Relaxed structures from a DFT study of interstitial W in HfZrO4 (Cmmm)

They can include metastable forms and reference structures, such as a clean host or a free molecule. Learned potentials proposed many of the starting structures, and made any amorphous part.

A periodic cell (Hf12O48WZr12, charge -1, net moment 1 μB), relaxed in HSE06:
73
Lattice="6.855 -6.8707 0 -6.855 -6.8707 0 0 0 -9.7154" pbc="T T T"
O 1.378 -10.267 -9.687
O -4.775 -6.904 -9.687
Hf 0.011 -6.867 -9.704
O 2.069 -6.915 -9.687
Hf -3.42 -3.449 -9.705
O 1.367 -3.412 -9.687
O -0.053 -12.394 -8.097
Zr 0.006 -10.286 -8.097
O -3.424 -9.001 -8.097
O 3.452 -9.006 -8.097
O -0.006 -8.18 -8.097
Zr -3.401 -6.923 -8.097
Zr 3.441 -6.901 -8.096
O -0.038 -5.526 -8.097
O -3.37 -4.79 -8.097
O 3.5 -4.792 -8.096
Zr -0.007 -3.392 -8.096
O 0.016 -1.314 -8.097
Hf -3.352 -10.337 -6.476
O 1.378 -10.271 -6.506
O -1.301 -10.212 -6.465
O -2.092 -6.994 -6.46
O 4.748 -6.972 -6.466
O -4.775 -6.903 -6.506
Hf 0.011 -6.867 -6.489
O 2.068 -6.919 -6.506
Hf 6.799 -6.85 -6.476
Hf -3.419 -3.449 -6.489
O 1.367 -3.411 -6.506
O -1.316 -3.321 -6.46
O -0.086 -5.432 -4.986
O -3.321 -4.883 -4.986
O 0.002 -12.389 -4.915
Zr -3.501 -6.984 -4.891
O 3.444 -4.798 -4.915
Zr 0.094 -3.332 -4.89
Zr 0.092 -10.237 -4.777
O -3.436 -9.033 -4.817
Zr 3.354 -6.95 -4.777
O 0.027 -1.282 -4.817
O 3.325 -9.127 -4.705
O 0.122 -8.059 -4.706
Hf -0.032 -13.592 -3.239
O 1.508 -10.732 -3.238
O -1.34 -10.419 -3.24
W 1.723 -8.593 -3.239
O -4.773 -6.836 -3.239
O -2.175 -6.77 -3.239
O 4.787 -6.767 -3.238
Hf -0.165 -6.478 -3.239
O 1.939 -6.454 -3.24
Hf -3.243 -3.837 -3.24
Hf 3.479 -3.594 -3.239
O -1.233 -3.546 -3.239
O 1.365 -3.48 -3.239
O 3.325 -9.127 -1.772
O 0.122 -8.059 -1.772
Zr 0.093 -10.236 -1.702
O -3.435 -9.033 -1.661
Zr 3.355 -6.949 -1.701
O 0.028 -1.282 -1.661
O 0.003 -12.389 -1.563
Zr -3.502 -6.984 -1.588
O 3.445 -4.797 -1.563
Zr 0.093 -3.331 -1.588
O -0.087 -5.432 -1.492
O -3.322 -4.883 -1.492
Hf -3.352 -10.336 -0.002
O -1.301 -10.214 -0.012
O -2.093 -6.995 -0.018
O 4.748 -6.974 -0.013
Hf 6.799 -6.849 -0.002
O -1.316 -3.321 -0.018

A periodic cell (Hf12O48WZr12, charge -2), relaxed in HSE06:
73
Lattice="6.855 -6.8707 0 -6.855 -6.8707 0 0 0 -9.7154" pbc="T T T"
O -1.325 -10.259 -9.675
Hf -0.011 -6.842 -9.663
O 1.363 -3.428 -9.694
O 2.067 -6.861 -9.644
O -2.114 -6.688 -9.507
O 0.02 -12.392 -8.101
Zr 0.017 -10.274 -8.104
O -3.43 -8.995 -8.115
O 3.465 -9.004 -8.128
O 0.012 -8.176 -8.082
Zr -3.504 -6.897 -8.075
Zr 3.457 -6.899 -8.129
O -0.012 -5.496 -8.073
O -3.49 -4.76 -8.104
O 3.493 -4.784 -8.085
Zr 0.012 -3.384 -8.102
O 0.029 -1.311 -8.11
Hf -3.356 -10.31 -6.485
O 1.373 -10.296 -6.492
O -1.287 -10.239 -6.465
O -2.104 -6.972 -6.453
O -4.806 -6.897 -6.457
O 2.113 -6.87 -6.515
O 4.781 -6.931 -6.513
Hf 6.821 -6.877 -6.468
Hf -3.414 -3.435 -6.506
O -1.31 -3.385 -6.485
O 1.372 -3.423 -6.49
Hf -0.008 -6.814 -6.446
O -3.392 -4.866 -5
O -0.009 -12.404 -4.894
O 0.279 -8.142 -4.877
Zr 3.446 -6.925 -4.857
O -0.067 -5.489 -4.887
O 3.521 -4.78 -4.929
Zr 0.063 -3.421 -4.873
Zr 0.093 -10.271 -4.805
O 3.476 -9.093 -4.806
O -3.434 -9.037 -4.824
Zr -3.514 -6.981 -4.843
O 0.021 -1.312 -4.832
O 2.041 -6.486 -3.388
O -1.33 -10.323 -3.269
W 1.836 -8.622 -3.326
O -2.141 -6.745 -3.336
Hf -3.252 -3.859 -3.251
O 1.376 -3.457 -3.251
Hf 0.018 -13.624 -3.203
O 1.449 -10.69 -3.21
O -4.725 -6.866 -3.176
O 4.768 -6.85 -3.227
Hf 3.463 -3.599 -3.246
O -1.252 -3.511 -3.225
Hf -0.07 -6.811 -3.114
O 3.362 -9.133 -1.8
Zr 0.016 -9.997 -1.683
Zr 3.264 -6.972 -1.692
O -0.018 -12.357 -1.59
O -3.451 -9.069 -1.644
O 3.426 -4.816 -1.587
Zr 0.081 -3.374 -1.607
O 0.02 -1.302 -1.645
O -0.881 -7.99 -1.467
Zr -3.159 -7.051 -1.544
O 0.061 -5.482 -1.537
O -3.293 -4.901 -1.521
Hf -0.006 -13.674 -0.042
O 1.354 -10.192 -0.024
O -4.727 -6.944 -0.039
O 4.752 -6.947 -0.039
Hf -3.426 -3.479 -0.016
Hf 3.481 -3.502 0.001
O -1.319 -3.377 -0.022

A periodic cell (Hf12O48WZr12, charge -3, net moment 1 μB), relaxed in HSE06:
73
Lattice="6.855 -6.8707 0 -6.855 -6.8707 0 0 0 -9.7154" pbc="T T T"
Hf -3.343 -10.307 -9.712
O 1.39 -10.257 -9.689
O 2.117 -6.864 -9.663
O 4.802 -6.929 -9.68
Hf -3.416 -3.433 -9.675
O -1.3 -3.371 -9.703
O 1.374 -3.408 -9.701
O 0.038 -12.379 -8.1
Zr 0.024 -10.265 -8.092
O -3.433 -8.983 -8.081
O 3.488 -8.997 -8.06
O 0.013 -8.163 -8.113
Zr -3.489 -6.892 -8.12
Zr 3.474 -6.89 -8.068
O 0.009 -5.481 -8.114
O -3.482 -4.762 -8.086
O 3.496 -4.774 -8.107
Zr 0.018 -3.368 -8.09
O 0.057 -1.298 -8.089
O -2.093 -6.682 -6.698
O 2.081 -6.864 -6.554
Hf -3.364 -10.359 -6.478
O -1.33 -10.243 -6.529
O 1.37 -10.178 -6.473
O 4.794 -6.93 -6.461
Hf 0.017 -6.835 -6.533
Hf -3.431 -3.472 -6.457
O -1.308 -3.358 -6.459
O 1.367 -3.407 -6.5
Hf 0.013 -13.661 -6.443
O -4.699 -6.931 -6.434
O -0.874 -7.969 -4.998
O 0.059 -5.46 -4.954
O 0.025 -12.342 -4.901
Zr -3.121 -7.043 -4.932
O -3.259 -4.892 -4.949
O 3.418 -4.79 -4.9
Zr 0.086 -3.353 -4.874
Zr 0.009 -9.985 -4.765
O -3.445 -9.053 -4.832
Zr 3.309 -6.952 -4.759
O 0.038 -1.284 -4.836
O 3.372 -9.129 -4.708
Hf -0.058 -6.78 -3.366
Hf 0.046 -13.595 -3.28
O 1.495 -10.669 -3.292
O -4.693 -6.85 -3.311
O 4.83 -6.761 -3.257
O -1.241 -3.484 -3.253
O -1.36 -10.381 -3.204
W 1.861 -8.561 -3.18
Hf -3.247 -3.829 -3.219
Hf 3.459 -3.6 -3.229
O 1.368 -3.441 -3.226
O -2.125 -6.749 -3.123
O 2.029 -6.417 -3.087
Zr 0.097 -10.248 -1.703
O -3.435 -9.025 -1.654
Zr 3.457 -6.935 -1.661
O 0.035 -1.297 -1.653
O 0.045 -12.393 -1.586
O 3.486 -9.099 -1.646
O 0.289 -8.105 -1.618
Zr -3.507 -6.972 -1.633
O -0.071 -5.464 -1.577
Zr 0.07 -3.401 -1.599
O -3.38 -4.86 -1.478
O 3.505 -4.767 -1.54
O -1.294 -10.212 -0.002
O -2.089 -6.964 -0.026
O -4.789 -6.891 -0.018
Hf 6.828 -6.86 -0.018
Hf 0.021 -6.799 -0.028

A periodic cell (Hf12O48WZr12, charge -4), relaxed in HSE06:
73
Lattice="6.855 -6.8707 0 -6.855 -6.8707 0 0 0 -9.7154" pbc="T T T"
O 1.353 -10.362 -9.659
Hf -3.372 -10.307 -9.695
O -2.135 -6.896 -9.701
Hf 6.795 -6.867 -9.695
O 2.071 -6.814 -9.658
O -1.297 -3.407 -9.702
O -1.332 -10.292 -9.616
O 4.755 -6.879 -9.616
O 0.019 -12.383 -8.082
O -3.43 -8.999 -8.057
O 3.46 -9.023 -8.119
O -0.036 -8.151 -8.118
Zr -3.497 -6.93 -8.108
O -0.002 -5.472 -8.145
O -3.428 -4.831 -8.145
O 3.403 -4.79 -8.082
Zr 0.065 -3.373 -8.107
O -0.004 -1.304 -8.057
Zr 0.025 -10.244 -8.036
Zr 3.398 -6.93 -8.036
O -1.299 -10.323 -6.472
O 1.415 -10.202 -6.464
O 2.009 -6.973 -6.463
O -4.82 -6.905 -6.481
O 4.722 -6.85 -6.471
Hf -0.07 -6.783 -6.538
O -2.194 -6.738 -6.55
O -1.238 -3.567 -6.549
Hf -3.362 -3.519 -6.541
O 1.387 -3.397 -6.481
Hf -0.098 -13.626 -6.426
Hf 3.522 -3.548 -6.426
O 3.958 -9.093 -5.104
O -0.533 -8.082 -5.104
O -3.433 -9.016 -4.854
Zr -3.485 -6.934 -4.888
O 0.024 -5.477 -4.915
O -3.455 -4.828 -4.917
Zr 0.052 -3.369 -4.887
O 0.002 -1.287 -4.854
O 0.036 -12.358 -4.843
O 3.385 -4.816 -4.842
Zr 0.193 -9.981 -4.705
Zr 3.231 -7.198 -4.705
Hf -0.122 -6.853 -3.36
Hf -3.309 -3.457 -3.361
O -1.335 -10.345 -3.251
O -2.19 -6.896 -3.253
O 4.757 -6.829 -3.25
O -1.242 -3.406 -3.252
Hf -0.047 -13.634 -3.243
O -4.797 -6.885 -3.238
Hf 3.47 -3.54 -3.244
O 1.365 -3.418 -3.238
O 1.446 -10.69 -3.056
O 1.977 -6.488 -3.056
W 1.711 -8.588 -2.842
O -0.1 -12.44 -1.562
Zr -0.013 -10.289 -1.619
O -3.405 -8.99 -1.613
Zr -3.452 -6.889 -1.627
Zr 3.436 -6.884 -1.617
O -0.123 -5.487 -1.623
O -3.308 -4.817 -1.623
O 3.522 -4.734 -1.562
Zr 0.021 -3.416 -1.626
O -0.026 -1.313 -1.613
O 3.482 -8.992 -1.476
O -0.061 -8.18 -1.475
O -4.809 -6.883 -0.027
Hf -0.006 -6.778 -0.036
Hf -3.428 -3.525 -0.038
O 1.378 -3.42 -0.026

A periodic cell (Hf12O48WZr12, charge +4), relaxed in HSE06:
73
Lattice="6.855 -6.8707 0 -6.855 -6.8707 0 0 0 -9.7154" pbc="T T T"
O -1.363 -10.35 -9.652
Hf -6.838 -6.87 -9.696
O -2.158 -6.79 -9.713
O 4.76 -6.842 -9.653
Hf -0.164 -6.665 -9.661
Hf -3.295 -3.654 -9.661
O -1.301 -3.53 -9.712
Hf 3.378 -3.449 -9.695
O 3.451 -9.045 -8.164
O -0.056 -8.145 -8.165
O 0.072 -12.341 -8.137
Zr 0.013 -10.23 -8.081
O -3.421 -9.04 -8.08
Zr -3.484 -6.963 -8.077
Zr 3.385 -6.96 -8.079
O 0.039 -5.495 -8.06
O -3.499 -4.825 -8.06
O 3.326 -4.849 -8.137
Zr 0.026 -3.356 -8.077
O -0.039 -1.28 -8.08
Hf -0.021 -13.643 -6.489
O -1.296 -10.31 -6.49
O 1.333 -10.202 -6.489
O 2.063 -6.989 -6.489
O -4.806 -6.918 -6.489
O -2.127 -6.9 -6.489
Hf -0.04 -6.893 -6.49
O 4.692 -6.88 -6.489
Hf 3.417 -3.548 -6.49
Hf -3.418 -3.427 -6.489
O -1.333 -3.42 -6.489
O 1.348 -3.402 -6.489
Zr 0.01 -10.23 -4.9
O -3.42 -9.04 -4.899
Zr -3.484 -6.964 -4.902
Zr 3.384 -6.96 -4.899
O 0.039 -5.495 -4.919
O -3.498 -4.825 -4.919
Zr 0.025 -3.356 -4.902
O -0.038 -1.281 -4.899
O 0.07 -12.341 -4.842
O 3.451 -9.045 -4.814
O -0.056 -8.145 -4.814
O 3.324 -4.849 -4.842
O -1.364 -10.349 -3.327
Hf -6.838 -6.87 -3.284
O -2.158 -6.791 -3.266
O 4.759 -6.842 -3.326
Hf -0.165 -6.665 -3.318
Hf -3.295 -3.655 -3.318
O -1.302 -3.529 -3.266
Hf 3.378 -3.449 -3.283
O -4.787 -6.942 -3.249
O 1.327 -3.378 -3.248
O 1.403 -10.014 -3.055
O 1.992 -7.177 -3.054
O -0.058 -12.414 -1.632
Zr -0.31 -10.422 -1.632
O 3.596 -9.058 -1.631
O -3.36 -9.019 -1.631
W 1.697 -8.596 -1.632
O -0.201 -8.133 -1.631
Zr -3.493 -6.949 -1.632
Zr 3.703 -6.768 -1.631
O 0.033 -5.491 -1.632
O -3.493 -4.829 -1.632
O 3.454 -4.777 -1.632
Zr 0.033 -3.371 -1.632
O -0.099 -1.301 -1.632
O 1.403 -10.014 -0.208
O 1.992 -7.176 -0.209
O -4.787 -6.943 -0.015
O 1.327 -3.379 -0.015

A periodic cell (Hf12O48WZr12, charge +2), relaxed in HSE06 with forces of up to 0.27 eV/Å left:
73
Lattice="6.855 -6.8707 0 -6.855 -6.8707 0 0 0 -9.7154" pbc="T T T"
Hf -3.407 -10.304 -9.7
Hf 3.425 -10.296 -9.7
O -4.751 -6.88 -9.689
Hf 0.022 -6.888 -9.697
O 1.345 -3.437 -9.688
Hf -0.002 -0.011 -9.702
O -0.03 -12.413 -8.097
Zr 0.004 -10.306 -8.096
O -3.419 -8.978 -8.097
O 3.399 -8.982 -8.096
O 0.047 -8.205 -8.097
Zr -3.376 -6.896 -8.097
Zr 3.444 -6.88 -8.097
O -0.03 -5.57 -8.096
O 3.477 -4.774 -8.096
O -3.379 -4.744 -8.097
Zr -0.03 -3.417 -8.097
O 0.011 -1.335 -8.096
Hf -3.407 -10.305 -6.494
O 1.346 -10.313 -6.472
Hf 3.426 -10.298 -6.494
O -1.311 -10.24 -6.47
O -2.064 -6.99 -6.453
O -4.752 -6.878 -6.505
Hf 0.021 -6.889 -6.495
O 2.101 -6.875 -6.472
O 4.757 -6.945 -6.471
O 1.344 -3.436 -6.506
O -1.343 -3.325 -6.455
Hf -0.002 -0.01 -6.491
O -0.061 -5.47 -4.978
O -3.344 -4.846 -4.979
O -0.071 -12.423 -4.894
Zr 0.008 -10.361 -4.869
Zr -3.468 -6.957 -4.884
Zr 3.435 -6.826 -4.866
O 3.516 -4.763 -4.896
Zr 0.059 -3.359 -4.886
O -3.456 -9.01 -4.831
O 0.048 -1.306 -4.831
O 3.21 -9.037 -4.658
O 0.24 -8.151 -4.658
Hf -0.012 -13.692 -3.238
O 1.385 -10.703 -3.239
O -1.298 -10.266 -3.24
W 1.727 -8.593 -3.239
O 4.745 -6.92 -3.239
O -4.765 -6.804 -3.24
O -2.119 -6.779 -3.239
Hf -0.112 -6.479 -3.24
O 2.062 -6.48 -3.238
Hf -3.298 -3.841 -3.239
O -1.287 -3.536 -3.238
O 1.354 -3.508 -3.238
Hf 3.457 -3.495 -3.239
O 3.209 -9.037 -1.82
O 0.239 -8.151 -1.821
O -0.07 -12.422 -1.583
Zr 0.008 -10.361 -1.611
O -3.455 -9.009 -1.647
Zr -3.468 -6.957 -1.596
Zr 3.437 -6.825 -1.611
O 3.518 -4.762 -1.582
Zr 0.058 -3.359 -1.59
O 0.048 -1.307 -1.647
O -0.064 -5.471 -1.501
O -3.345 -4.846 -1.499
O 1.345 -10.311 -0.006
O -1.31 -10.241 -0.008
O -2.065 -6.99 -0.025
O 2.101 -6.874 -0.006
O 4.759 -6.947 -0.007
O -1.345 -3.325 -0.023

A periodic cell (Hf12O48WZr12, charge +6), relaxed in DD-RSH-CAM:
73
Lattice="6.855 -6.8707 0 -6.855 -6.8707 0 0 0 -9.7154" pbc="T T T"
O -1.331 -10.286 -9.71
O 1.348 -10.258 -9.711
Hf 3.443 -10.257 -9.711
Hf -6.838 -6.857 -9.71
O -4.741 -6.858 -9.711
O 4.769 -6.925 -9.712
O -2.068 -6.832 -9.711
O 2.151 -6.839 -9.711
Hf -0.008 -6.696 -9.711
Hf 3.471 -3.529 -9.711
O 1.302 -3.401 -9.712
O -1.299 -3.322 -9.712
O -0.006 -8.128 -8.164
O -0.04 -12.342 -8.129
Zr -0.007 -10.213 -8.138
O -3.417 -8.989 -8.142
Zr -3.386 -6.907 -8.141
Zr 3.442 -6.918 -8.145
O -3.359 -4.777 -8.128
Zr 0.025 -3.32 -8.138
O 3.458 -9.008 -8.039
O -0.071 -5.437 -8.025
O 3.509 -4.804 -8.035
O 0.009 -1.235 -8.029
Hf 0.196 -13.504 -6.554
Hf -0.07 -6.934 -6.554
O 2.044 -6.903 -6.623
Hf -3.571 -3.607 -6.556
O 1.309 -10.347 -6.487
Hf -3.345 -10.213 -6.529
O -1.308 -10.222 -6.473
O -2.091 -6.861 -6.46
O -4.703 -6.767 -6.488
O 1.368 -3.385 -6.532
O 4.779 -7.185 -6.176
O -1.369 -3.043 -6.148
O -0.02 -12.368 -4.853
Zr -0.032 -10.239 -4.854
O -3.453 -8.951 -4.854
O 3.307 -8.935 -4.851
O 0.067 -8.164 -4.854
Zr -3.375 -6.884 -4.852
Zr 2.781 -6.542 -4.855
O 0.438 -5.638 -4.855
O -3.378 -4.746 -4.853
O 3.322 -4.688 -4.854
Zr 0.399 -3.66 -4.855
O 0.091 -1.275 -4.854
W 5.105 -8.474 -4.85
O -1.367 -3.043 -3.552
O 4.786 -7.188 -3.523
Hf 0.196 -13.503 -3.152
O 1.307 -10.349 -3.218
Hf -3.346 -10.213 -3.179
O -1.309 -10.223 -3.235
O -2.089 -6.861 -3.247
Hf -0.068 -6.933 -3.153
O -4.702 -6.766 -3.218
O 1.367 -3.385 -3.176
O 2.046 -6.903 -3.087
Hf -3.573 -3.608 -3.149
O 3.456 -9.008 -1.667
O -0.07 -5.438 -1.681
O 3.509 -4.804 -1.672
O 0.012 -1.235 -1.676
O -0.04 -12.342 -1.576
Zr -0.009 -10.213 -1.568
O -3.416 -8.989 -1.565
Zr -3.385 -6.908 -1.567
Zr 3.44 -6.916 -1.562
O -3.359 -4.777 -1.577
Zr 0.02 -3.319 -1.573
O -0.006 -8.128 -1.543

A periodic cell (Hf12O48WZr12, charge +5, net moment 1 μB), relaxed in DD-RSH-CAM:
73
Lattice="6.855 -6.8707 0 -6.855 -6.8707 0 0 0 -9.7154" pbc="T T T"
O -1.373 -10.321 -9.654
O 4.769 -6.87 -9.654
O -2.148 -6.806 -9.711
Hf -0.167 -6.671 -9.652
Hf -3.292 -3.649 -9.652
O -1.311 -3.514 -9.711
Hf 3.354 -3.383 -9.673
Hf 0.042 -0.066 -9.674
O 0.059 -12.355 -8.155
O 3.42 -9.042 -8.163
O -0.025 -8.149 -8.163
O 3.338 -4.835 -8.155
Zr -0.009 -10.238 -8.073
O -3.431 -9.025 -8.059
Zr 3.405 -6.954 -8.073
Zr -3.47 -6.945 -8.067
O 0.041 -5.506 -8.066
O -3.501 -4.814 -8.067
Zr 0.011 -3.375 -8.067
O -0.029 -1.295 -8.059
Hf -0.002 -13.63 -6.49
O -1.299 -10.313 -6.49
Hf 3.419 -10.292 -6.489
O 1.312 -10.226 -6.489
O 2.084 -6.965 -6.489
O -4.793 -6.891 -6.489
O -2.117 -6.891 -6.489
Hf -0.024 -6.899 -6.489
O 4.694 -6.878 -6.489
Hf 3.398 -3.561 -6.489
O -1.342 -3.429 -6.489
O 1.334 -3.429 -6.489
Zr -0.009 -10.237 -4.906
O -3.43 -9.025 -4.92
Zr 3.405 -6.953 -4.906
Zr -3.47 -6.945 -4.912
O 0.041 -5.506 -4.912
O -3.5 -4.814 -4.912
Zr 0.011 -3.375 -4.912
O -0.029 -1.295 -4.92
O 0.057 -12.356 -4.824
O 3.42 -9.042 -4.816
O -0.025 -8.149 -4.816
O 3.337 -4.835 -4.824
O -1.373 -10.321 -3.325
O 4.768 -6.869 -3.325
O -2.148 -6.806 -3.268
Hf -0.167 -6.671 -3.327
Hf -3.292 -3.649 -3.327
O -1.311 -3.514 -3.268
Hf 3.354 -3.383 -3.305
Hf 0.041 -0.066 -3.305
O -4.771 -6.926 -3.249
O 1.311 -3.394 -3.248
O 1.35 -10.024 -2.987
O 2.044 -7.168 -2.986
O -0.139 -12.489 -1.632
Zr -0.394 -10.561 -1.632
O -3.39 -8.99 -1.632
O 3.526 -9.034 -1.631
W 1.698 -8.596 -1.632
O -0.131 -8.157 -1.632
Zr -3.485 -6.924 -1.632
Zr 3.789 -6.63 -1.631
O 0.005 -5.514 -1.632
O -3.465 -4.806 -1.632
O 3.535 -4.702 -1.632
Zr 0.026 -3.396 -1.632
O -0.07 -1.33 -1.632
O 1.351 -10.023 -0.277
O 2.045 -7.167 -0.277
O -4.771 -6.926 -0.015
O 1.312 -3.394 -0.015

A periodic cell (Hf12O48WZr12, charge +4, net moment 2 μB), relaxed in DD-RSH-CAM:
73
Lattice="6.855 -6.8707 0 -6.855 -6.8707 0 0 0 -9.7154" pbc="T T T"
Hf -6.798 -6.91 -9.68
O -2.139 -6.795 -9.7
Hf -0.142 -6.723 -9.678
Hf -3.29 -3.581 -9.678
O -1.293 -3.508 -9.7
Hf 3.366 -3.394 -9.679
O -1.373 -10.333 -9.626
O 4.796 -6.842 -9.626
O 0.084 -12.357 -8.142
Zr 0.024 -10.243 -8.077
O -3.427 -9.008 -8.07
O 3.433 -9.017 -8.147
O -0.01 -8.158 -8.147
Zr -3.464 -6.916 -8.075
Zr 3.399 -6.932 -8.077
O 0.054 -5.514 -8.085
O -3.486 -4.789 -8.085
O 3.34 -4.818 -8.142
Zr 0.033 -3.387 -8.075
O -0.005 -1.295 -8.07
Hf -0.004 -13.65 -6.489
O -1.284 -10.31 -6.49
O 1.339 -10.229 -6.489
O -4.782 -6.878 -6.489
O -2.113 -6.873 -6.489
Hf -0.02 -6.877 -6.49
O 2.084 -6.946 -6.489
O 4.707 -6.864 -6.489
Hf 3.427 -3.525 -6.49
Hf -3.412 -3.426 -6.489
O -1.318 -3.43 -6.489
O 1.35 -3.425 -6.489
Zr 0.023 -10.243 -4.903
O -3.427 -9.009 -4.909
Zr -3.465 -6.917 -4.904
Zr 3.399 -6.931 -4.902
O 0.054 -5.514 -4.894
O -3.486 -4.79 -4.894
Zr 0.032 -3.388 -4.903
O -0.005 -1.295 -4.909
O 0.083 -12.357 -4.837
O 3.433 -9.017 -4.832
O -0.01 -8.157 -4.832
O 3.339 -4.817 -4.837
O -1.373 -10.332 -3.353
O 4.796 -6.841 -3.353
Hf -6.798 -6.91 -3.3
O -2.139 -6.795 -3.279
Hf -0.142 -6.723 -3.3
Hf -3.289 -3.581 -3.301
O -1.293 -3.508 -3.279
Hf 3.366 -3.394 -3.298
O -4.756 -6.917 -3.236
O 1.324 -3.387 -3.236
O 1.345 -10.035 -3.005
O 2.078 -7.139 -3.005
O -0.129 -12.45 -1.632
Zr -0.407 -10.487 -1.632
O -3.361 -8.991 -1.631
O 3.665 -9.019 -1.632
W 1.711 -8.587 -1.632
O -0.242 -8.155 -1.631
Zr -3.445 -6.907 -1.632
Zr 3.829 -6.687 -1.631
O 0.013 -5.513 -1.631
O -3.445 -4.791 -1.632
O 3.553 -4.724 -1.631
Zr 0.013 -3.396 -1.632
O -0.071 -1.313 -1.632
O 1.345 -10.035 -0.258
O 2.078 -7.139 -0.259
O -4.756 -6.917 -0.027
O 1.324 -3.387 -0.027

A periodic cell (Hf12O48WZr12, charge +3, net moment 1 μB), relaxed in DD-RSH-CAM:
73
Lattice="6.855 -6.8707 0 -6.855 -6.8707 0 0 0 -9.7154" pbc="T T T"
Hf -6.835 -6.873 -9.701
O -2.162 -6.798 -9.701
Hf -0.148 -6.737 -9.683
Hf -3.312 -3.582 -9.684
O -1.298 -3.522 -9.701
Hf 3.376 -3.447 -9.7
O -1.369 -10.353 -9.64
O 4.765 -6.838 -9.64
O 0.067 -12.362 -8.128
Zr 0.019 -10.251 -8.085
O -3.435 -9.024 -8.087
O 3.44 -9.025 -8.144
O -0.044 -8.165 -8.144
Zr -3.486 -6.933 -8.079
Zr 3.379 -6.94 -8.084
O 0.026 -5.519 -8.082
O -3.486 -4.801 -8.082
O 3.33 -4.828 -8.128
Zr 0.026 -3.386 -8.08
O -0.025 -1.296 -8.088
Hf -0.027 -13.677 -6.489
O -1.296 -10.316 -6.49
O 1.332 -10.232 -6.489
O 2.063 -6.958 -6.49
O -4.802 -6.901 -6.49
O -2.132 -6.889 -6.49
Hf -0.041 -6.884 -6.489
O 4.692 -6.874 -6.489
Hf 3.423 -3.514 -6.489
Hf -3.418 -3.436 -6.489
O -1.327 -3.431 -6.489
O 1.342 -3.419 -6.49
O 0.066 -12.362 -4.851
Zr 0.017 -10.251 -4.894
O -3.434 -9.024 -4.891
Zr -3.486 -6.934 -4.9
Zr 3.377 -6.939 -4.894
O 0.027 -5.519 -4.897
O -3.485 -4.801 -4.897
O 3.328 -4.829 -4.851
Zr 0.027 -3.387 -4.899
O -0.024 -1.296 -4.891
O 3.44 -9.025 -4.835
O -0.045 -8.166 -4.835
O -1.37 -10.353 -3.338
Hf -6.835 -6.873 -3.279
O -2.161 -6.798 -3.278
O 4.765 -6.838 -3.339
Hf -0.147 -6.738 -3.296
Hf -3.311 -3.582 -3.296
O -1.298 -3.522 -3.278
Hf 3.376 -3.447 -3.279
O -4.779 -6.926 -3.24
O 1.32 -3.394 -3.24
O 1.371 -10.056 -3.059
O 2.026 -7.133 -3.059
O -0.083 -12.419 -1.632
Zr -0.319 -10.395 -1.632
O -3.371 -9.013 -1.632
O 3.686 -9.047 -1.632
W 1.698 -8.595 -1.631
O -0.291 -8.144 -1.632
Zr -3.468 -6.927 -1.632
Zr 3.715 -6.796 -1.632
O 0.005 -5.511 -1.632
O -3.464 -4.81 -1.632
O 3.478 -4.772 -1.632
Zr 0.008 -3.392 -1.632
O -0.089 -1.308 -1.632
O 1.37 -10.058 -0.203
O 2.025 -7.134 -0.204
O -4.779 -6.926 -0.024
O 1.32 -3.394 -0.024

A periodic cell (Hf12O48WZr12, charge +2, net moment 2 μB), relaxed in DD-RSH-CAM:
73
Lattice="6.855 -6.8707 0 -6.855 -6.8707 0 0 0 -9.7154" pbc="T T T"
O 0.02 -12.439 -8.085
Zr -0.042 -10.344 -8.116
O -3.393 -8.96 -8.126
O 3.502 -8.937 -8.094
O -0.086 -8.234 -8.095
Zr -3.398 -6.837 -8.131
Zr 3.459 -6.828 -8.12
O -0.003 -5.563 -8.126
O -3.433 -4.741 -8.126
O 3.398 -4.734 -8.084
Zr -0.039 -3.465 -8.132
O -0.042 -1.342 -8.126
O 1.362 -10.256 -6.576
O 2.057 -6.917 -6.576
Hf -3.523 -10.206 -6.522
O -4.73 -6.942 -6.518
Hf -0.044 -6.86 -6.513
O -2.106 -6.833 -6.475
O -1.331 -3.469 -6.476
Hf -3.393 -3.442 -6.515
O 1.293 -3.36 -6.519
Hf 0.086 -0.097 -6.522
O -1.353 -10.5 -6.354
O 4.769 -6.673 -6.355
O 0.303 -12.433 -4.87
Zr 0.282 -10.209 -4.87
O -3.413 -8.955 -4.87
O 3.359 -8.996 -4.871
O 0.059 -8.176 -4.869
Zr 3.136 -6.962 -4.869
Zr -3.437 -6.839 -4.869
O 0.051 -5.552 -4.87
W 5.135 -5.152 -4.87
O -3.487 -4.75 -4.871
O 3.112 -4.739 -4.869
Zr 0.001 -3.463 -4.871
O -0.025 -1.347 -4.87
O -1.353 -10.5 -3.386
O 4.77 -6.674 -3.386
O -2.106 -6.833 -3.264
O -1.33 -3.469 -3.265
O 1.362 -10.255 -3.165
Hf -3.523 -10.206 -3.217
O -4.731 -6.941 -3.222
Hf -0.045 -6.86 -3.225
O 2.056 -6.917 -3.163
Hf -3.392 -3.442 -3.227
O 1.292 -3.36 -3.222
Hf 0.085 -0.096 -3.217
O 0.021 -12.437 -1.656
O 3.398 -4.735 -1.656
Zr -0.041 -10.344 -1.622
O -3.395 -8.96 -1.613
O 3.503 -8.939 -1.645
O -0.084 -8.234 -1.645
Zr -3.4 -6.836 -1.609
Zr 3.458 -6.829 -1.619
O -0.004 -5.562 -1.614
O -3.435 -4.739 -1.613
Zr -0.038 -3.465 -1.607
O -0.043 -1.343 -1.615
O -1.35 -10.366 -0.012
O 1.286 -10.294 -0.011
Hf 3.404 -10.253 -0.011
Hf -6.838 -6.856 -0.014
O -4.747 -6.869 -0.012
O -2.082 -6.854 -0.013
Hf 0.012 -6.919 -0.013
O 2.13 -6.879 -0.013
O 4.77 -6.806 -0.012
O -1.356 -3.447 -0.012
O 1.311 -3.433 -0.012
Hf 3.401 -3.447 -0.013
